Relaxed structures: YScAl2N4

In YScAl2N4, every Al atom was replaced by B, Ga or In. Each began in the structure of YScAl2N4, and the atoms and the lattice relaxed within its symmetry.

YScGa2N4 (P4/mmm), held on the lattice of YScAl2N4, relaxed in PBEsol (VASP):
{"group": "P4/mmm", "cell": {"a": 3.151, "c": 8.841}, "sites": [["Ga", "2h", 0.5, 0.5, 0.2598], ["N", "1c", 0.5, 0.5, 0], ["N", "1d", 0.5, 0.5, 0.5], ["N", "2g", 0, 0, 0.2597], ["Sc", "1b", 0, 0, 0.5], ["Y", "1a", 0, 0, 0]]}
